Relaxed structures: BiVO4

In BiVO4, every V atom was replaced by P, Nb, Sb or Ta. Each began in the structure of BiVO4, and the atoms and the lattice relaxed within its symmetry.

BiVO4 (Cmcm), unstable to distortion according to a learned potential, relaxed in PBEsol (VASP):
{"group": "Cmcm", "cell": {"a": 5.884, "b": 8.853, "c": 7.38}, "sites": [["Bi", "4a", 0, 0, 0], ["O", "8f", 0, 0.2559, 0.5624], ["O", "8g", 0.2493, 0.4733, 0.75], ["V", "4c", 0, 0.3629, 0.75]]}

BiVO4 (Cmcm), unstable to distortion according to a learned potential, relaxed in optPBE-vdW (VASP):
{"group": "Cmcm", "cell": {"a": 5.976, "b": 8.869, "c": 7.471}, "sites": [["Bi", "4a", 0, 0, 0], ["O", "8f", 0, 0.2596, 0.5621], ["O", "8g", 0.2487, 0.4772, 0.75], ["V", "4c", 0, 0.3665, 0.75]]}

BiVO4 (Cmcm), unstable to distortion according to a learned potential, relaxed in SCAN (VASP):
{"group": "Cmcm", "cell": {"a": 5.892, "b": 8.775, "c": 7.407}, "sites": [["Bi", "4a", 0, 0, 0], ["O", "8f", 0, 0.2585, 0.5621], ["O", "8g", 0.249, 0.4762, 0.75], ["V", "4c", 0, 0.3654, 0.75]]}

BiPO4 (Cmcm), unstable to distortion according to a learned potential, relaxed in r2SCAN (VASP):
{"group": "Cmcm", "cell": {"a": 5.427, "b": 8.166, "c": 7.715}, "sites": [["Bi", "4a", 0, 0, 0], ["O", "8f", 0, 0.274, 0.5809], ["O", "8g", 0.2354, 0.4795, 0.75], ["P", "4c", 0, 0.3696, 0.75]]}

BiPO4 (Cmcm), unstable to distortion according to a learned potential, relaxed in PBEsol (VASP):
{"group": "Cmcm", "cell": {"a": 5.436, "b": 8.237, "c": 7.675}, "sites": [["Bi", "4a", 0, 0, 0], ["O", "8f", 0, 0.271, 0.5786], ["O", "8g", 0.2363, 0.4764, 0.75], ["P", "4c", 0, 0.3659, 0.75]]}

BiNbO4 (Cmcm), unstable to distortion according to a learned potential, relaxed in PBEsol (VASP):
{"group": "Cmcm", "cell": {"a": 6.209, "b": 9.205, "c": 7.337}, "sites": [["Bi", "4a", 0, 0, 0], ["Nb", "4c", 0, 0.3612, 0.75], ["O", "8f", 0, 0.2473, 0.5491], ["O", "8g", 0.2442, 0.0258, 0.25]]}

BiSbO4 (Cmmm), relaxed in r2SCAN (VASP):
{"group": "Cmmm", "cell": {"a": 7.138, "b": 7.343, "c": 3.267}, "sites": [["Bi", "2a", 0, 0, 0], ["O", "4h", 0.2278, 0, 0.5], ["O", "4i", 0, 0.3266, 0], ["Sb", "2c", 0, 0.5, 0.5]]}

BiSbO4 (Cmmm), relaxed in optPBE-vdW (VASP):
{"group": "Cmmm", "cell": {"a": 7.197, "b": 7.423, "c": 3.33}, "sites": [["Bi", "2a", 0, 0, 0], ["O", "4h", 0.2254, 0, 0.5], ["O", "4i", 0, 0.3255, 0], ["Sb", "2c", 0, 0.5, 0.5]]}

BiSbO4 (Cmmm), relaxed in SCAN (VASP):
{"group": "Cmmm", "cell": {"a": 7.133, "b": 7.33, "c": 3.262}, "sites": [["Bi", "2a", 0, 0, 0], ["O", "4h", 0.2278, 0, 0.5], ["O", "4i", 0, 0.3267, 0], ["Sb", "2c", 0, 0.5, 0.5]]}

BiTaO4 (Cmcm), unstable to distortion according to a learned potential, relaxed in r2SCAN (VASP):
{"group": "Cmcm", "cell": {"a": 6.242, "b": 9.144, "c": 7.399}, "sites": [["Bi", "4a", 0, 0, 0], ["O", "8f", 0, 0.2492, 0.5487], ["O", "8g", 0.244, 0.0235, 0.25], ["Ta", "4c", 0, 0.364, 0.75]]}

BiTaO4 (Cmcm), unstable to distortion according to a learned potential, relaxed in PBEsol (VASP):
{"group": "Cmcm", "cell": {"a": 6.217, "b": 9.21, "c": 7.357}, "sites": [["Bi", "4a", 0, 0, 0], ["O", "8f", 0, 0.2466, 0.5482], ["O", "8g", 0.2441, 0.0258, 0.25], ["Ta", "4c", 0, 0.3613, 0.75]]}

BiNbO4 (Cmcm), held on the lattice of BiVO4, relaxed in r2SCAN (VASP):
{"group": "Cmcm", "cell": {"a": 5.901, "b": 8.782, "c": 7.429}, "sites": [["Bi", "4a", 0, 0, 0], ["Nb", "4c", 0, 0.3692, 0.75], ["O", "8f", 0, 0.2602, 0.5426], ["O", "8g", 0.2419, 0.0069, 0.25]]}

BiNbO4 (Cmcm), held on the lattice of BiVO4, relaxed in PBEsol (VASP):
{"group": "Cmcm", "cell": {"a": 5.884, "b": 8.853, "c": 7.38}, "sites": [["Bi", "4a", 0, 0, 0], ["Nb", "4c", 0, 0.366, 0.75], ["O", "8f", 0, 0.2569, 0.5423], ["O", "8g", 0.243, 0.0096, 0.25]]}
